Relaxed structures: Fe2PCl

Sheets with different numbers of (001) layers were taken from layered Fe2PCl, stacked as in the bulk. Each sheet stands free in vacuum, and its atoms and in-plane lattice relaxed.

Fe2PCl (P4mm), relaxed in r2SCAN+rVV10 (VASP) (doubtful):
{"group": "P4mm", "cell": {"a": 3.596, "c": 4.979}, "sites": [["Cl", "1b", 0.5, 0.5, 0.2461], ["Fe", "2c", 0, 0.5, 0.9979], ["P", "1a", 0, 0, 0.758]]}

Fe2PCl (P4mm), relaxed in LDA (SIESTA) (doubtful):
{"group": "P4mm", "cell": {"a": 3.549, "c": 4.798}, "sites": [["Cl", "1b", 0.5, 0.5, 0.2533], ["Fe", "2c", 0, 0.5, 0.002], ["P", "1a", 0, 0, 0.7428]]}

A sheet of Fe2PCl (P4mm), 1 layer, relaxed in rev-vdW-DF2 (VASP) (doubtful):
4
Lattice="3.6011 0 0 0 3.6011 0 0 0 15.4689" pbc="T T F"
P 0 0 6.497
Fe 1.801 0 7.732
Fe 0 1.801 7.732
Cl 1.801 1.801 8.978

A sheet of Fe2PCl (P4mm), 1 layer, relaxed in r2SCAN+rVV10 (VASP) (doubtful):
4
Lattice="3.5947 0 0 0 3.5947 0 0 0 15.4689" pbc="T T F"
P 0 0 6.53
Fe 1.797 0 7.721
Fe 0 1.797 7.721
Cl 1.797 1.797 8.968

A sheet of Fe2PCl (P4mm), 1 layer, relaxed in LDA (SIESTA) (doubtful):
4
Lattice="3.5427 0 0 0 3.5427 0 0 0 15.4689" pbc="T T F"
P 0 0 6.501
Fe 1.771 0 7.742
Fe 0 1.771 7.742
Cl 1.771 1.771 8.954

A sheet of Fe2PCl (P4mm), 2 layers, relaxed in rev-vdW-DF2 (VASP) (doubtful):
8
Lattice="3.603 0 0 0 3.603 0 0 0 20.4172" pbc="T T F"
P 0 0 6.47
Fe 1.802 0 7.706
Fe 0 1.802 7.706
Cl 1.802 1.802 8.945
P 0 0 11.473
Fe 1.802 0 12.71
Fe 0 1.802 12.71
Cl 1.802 1.802 13.953

A sheet of Fe2PCl (P4mm), 2 layers, relaxed in r2SCAN+rVV10 (VASP) (doubtful):
8
Lattice="3.5948 0 0 0 3.5948 0 0 0 20.4172" pbc="T T F"
P 0 0 6.489
Fe 1.797 0 7.681
Fe 0 1.797 7.681
Cl 1.797 1.797 8.922
P 0 0 11.519
Fe 1.797 0 12.712
Fe 0 1.797 12.712
Cl 1.797 1.797 13.956

A sheet of Fe2PCl (P4mm), 2 layers, relaxed in LDA (SIESTA) (doubtful):
8
Lattice="3.5466 0 0 0 3.5466 0 0 0 20.4172" pbc="T T F"
P 0 0 6.576
Fe 1.773 0 7.815
Fe 0 1.773 7.815
Cl 1.773 1.773 9.023
P 0 0 11.376
Fe 1.773 0 12.619
Fe 0 1.773 12.619
Cl 1.773 1.773 13.829

A sheet of Fe2PCl (P4mm), 3 layers, relaxed in rev-vdW-DF2 (VASP) (doubtful):
12
Lattice="3.6037 0 0 0 3.6037 0 0 0 25.3655" pbc="T T F"
P 0 0 6.449
Fe 1.802 0 7.684
Fe 0 1.802 7.684
Cl 1.802 1.802 8.923
P 0 0 11.446
Fe 1.802 0 12.684
Fe 0 1.802 12.684
Cl 1.802 1.802 13.921
P 0 0 16.442
Fe 1.802 0 17.679
Fe 0 1.802 17.679
Cl 1.802 1.802 18.922

A sheet of Fe2PCl (P4mm), 3 layers, relaxed in r2SCAN+rVV10 (VASP) (doubtful):
12
Lattice="3.595 0 0 0 3.595 0 0 0 25.3655" pbc="T T F"
P 0 0 6.456
Fe 1.797 0 7.648
Fe 0 1.797 7.648
Cl 1.797 1.797 8.889
P 0 0 11.482
Fe 1.797 0 12.677
Fe 0 1.797 12.677
Cl 1.797 1.797 13.914
P 0 0 16.496
Fe 1.797 0 17.689
Fe 0 1.797 17.689
Cl 1.797 1.797 18.934

A sheet of Fe2PCl (P4mm), 3 layers, relaxed in LDA (SIESTA) (doubtful):
12
Lattice="3.5463 0 0 0 3.5463 0 0 0 25.3655" pbc="T T F"
P 0 0 6.625
Fe 1.773 0 7.864
Fe 0 1.773 7.864
Cl 1.773 1.773 9.074
P 0 0 11.45
Fe 1.773 0 12.696
Fe 0 1.773 12.696
Cl 1.773 1.773 13.904
P 0 0 16.27
Fe 1.773 0 17.515
Fe 0 1.773 17.515
Cl 1.773 1.773 18.725

A sheet of Fe2PCl (P4mm), 4 layers, relaxed in rev-vdW-DF2 (VASP) (doubtful):
16
Lattice="3.604 0 0 0 3.604 0 0 0 30.3139" pbc="T T F"
P 0 0 6.421
Fe 1.802 0 7.656
Fe 0 1.802 7.656
Cl 1.802 1.802 8.895
P 0 0 11.422
Fe 1.802 0 12.66
Fe 0 1.802 12.66
Cl 1.802 1.802 13.898
P 0 0 16.42
Fe 1.802 0 17.658
Fe 0 1.802 17.658
Cl 1.802 1.802 18.895
P 0 0 21.418
Fe 1.802 0 22.654
Fe 0 1.802 22.654
Cl 1.802 1.802 23.897

A sheet of Fe2PCl (P4mm), 4 layers, relaxed in LDA (SIESTA) (doubtful):
16
Lattice="3.548 0 0 0 3.548 0 0 0 30.3139" pbc="T T F"
P 0 0 6.726
Fe 1.774 0 7.964
Fe 0 1.774 7.964
Cl 1.774 1.774 9.172
P 0 0 11.524
Fe 1.774 0 12.768
Fe 0 1.774 12.768
Cl 1.774 1.774 13.974
P 0 0 16.325
Fe 1.774 0 17.569
Fe 0 1.774 17.569
Cl 1.774 1.774 18.775
P 0 0 21.12
Fe 1.774 0 22.363
Fe 0 1.774 22.363
Cl 1.774 1.774 23.572
